Relaxed structures: Pb4CdSe5

In Pb4CdSe5, every Se atom was replaced by S or Te. Each began in the structure of Pb4CdSe5, and the atoms and the lattice relaxed within its symmetry.

Pb4CdSe5 (Immm), relaxed in HSE06 (VASP):
{"group": "Immm", "cell": {"a": 4.271, "b": 6.13, "c": 21.462}, "sites": [["Cd", "2a", 0, 0, 0], ["Pb", "4i", 0, 0, 0.1976], ["Pb", "4i", 0, 0, 0.4025], ["Se", "2d", 0, 0.5, 0], ["Se", "4j", 0, 0.5, 0.203], ["Se", "4j", 0, 0.5, 0.4111]]}

Pb4CdSe5 (Immm), relaxed in PBEsol (VASP):
{"group": "Immm", "cell": {"a": 4.234, "b": 6.064, "c": 21.201}, "sites": [["Cd", "2a", 0, 0, 0], ["Pb", "4i", 0, 0, 0.1968], ["Pb", "4i", 0, 0, 0.4018], ["Se", "2d", 0, 0.5, 0], ["Se", "4j", 0, 0.5, 0.2028], ["Se", "4j", 0, 0.5, 0.4112]]}

Pb4CdSe5 (Immm), relaxed in r2SCAN (VASP):
{"group": "Immm", "cell": {"a": 4.275, "b": 6.137, "c": 21.501}, "sites": [["Cd", "2a", 0, 0, 0], ["Pb", "4i", 0, 0, 0.1973], ["Pb", "4i", 0, 0, 0.4023], ["Se", "2d", 0, 0.5, 0], ["Se", "4j", 0, 0.5, 0.203], ["Se", "4j", 0, 0.5, 0.4112]]}

Pb4CdS5 (Immm), relaxed in HSE06 (VASP):
{"group": "Immm", "cell": {"a": 4.113, "b": 5.924, "c": 20.776}, "sites": [["Cd", "2a", 0, 0, 0], ["Pb", "4i", 0, 0, 0.1977], ["Pb", "4i", 0, 0, 0.4032], ["S", "2d", 0, 0.5, 0], ["S", "4j", 0, 0.5, 0.2038], ["S", "4j", 0, 0.5, 0.4123]]}

Pb4CdS5 (Immm), relaxed in PBEsol (VASP):
{"group": "Immm", "cell": {"a": 4.078, "b": 5.86, "c": 20.515}, "sites": [["Cd", "2a", 0, 0, 0], ["Pb", "4i", 0, 0, 0.1968], ["Pb", "4i", 0, 0, 0.4024], ["S", "2d", 0, 0.5, 0], ["S", "4j", 0, 0.5, 0.2035], ["S", "4j", 0, 0.5, 0.4123]]}

Pb4CdTe5 (Immm), relaxed in PBEsol (VASP):
{"group": "Immm", "cell": {"a": 4.494, "b": 6.398, "c": 22.372}, "sites": [["Cd", "2a", 0, 0, 0], ["Pb", "4i", 0, 0, 0.1968], ["Pb", "4i", 0, 0, 0.4009], ["Te", "2d", 0, 0.5, 0], ["Te", "4j", 0, 0.5, 0.2021], ["Te", "4j", 0, 0.5, 0.4094]]}

Pb4CdTe5 (Immm), relaxed in r2SCAN (VASP):
{"group": "Immm", "cell": {"a": 4.547, "b": 6.492, "c": 22.73}, "sites": [["Cd", "2a", 0, 0, 0], ["Pb", "4i", 0, 0, 0.1974], ["Pb", "4i", 0, 0, 0.4015], ["Te", "2d", 0, 0.5, 0], ["Te", "4j", 0, 0.5, 0.202], ["Te", "4j", 0, 0.5, 0.4092]]}

Pb4CdS5 (Immm), held on the lattice of Pb4CdSe5, relaxed in HSE06 (VASP):
{"group": "Immm", "cell": {"a": 4.271, "b": 6.13, "c": 21.462}, "sites": [["Cd", "2a", 0, 0, 0], ["Pb", "4i", 0, 0, 0.2008], ["Pb", "4i", 0, 0, 0.4058], ["S", "2d", 0, 0.5, 0], ["S", "4j", 0, 0.5, 0.205], ["S", "4j", 0, 0.5, 0.4139]]}

Pb4CdS5 (Immm), held on the lattice of Pb4CdSe5, relaxed in PBEsol (VASP):
{"group": "Immm", "cell": {"a": 4.234, "b": 6.064, "c": 21.202}, "sites": [["Cd", "2a", 0, 0, 0], ["Pb", "4i", 0, 0, 0.1992], ["Pb", "4i", 0, 0, 0.4045], ["S", "2d", 0, 0.5, 0], ["S", "4j", 0, 0.5, 0.2039], ["S", "4j", 0, 0.5, 0.4132]]}

Pb4CdS5 (Immm), held on the lattice of Pb4CdSe5, relaxed in r2SCAN (VASP):
{"group": "Immm", "cell": {"a": 4.275, "b": 6.137, "c": 21.5}, "sites": [["Cd", "2a", 0, 0, 0], ["Pb", "4i", 0, 0, 0.2002], ["Pb", "4i", 0, 0, 0.4054], ["S", "2d", 0, 0.5, 0], ["S", "4j", 0, 0.5, 0.2048], ["S", "4j", 0, 0.5, 0.4138]]}
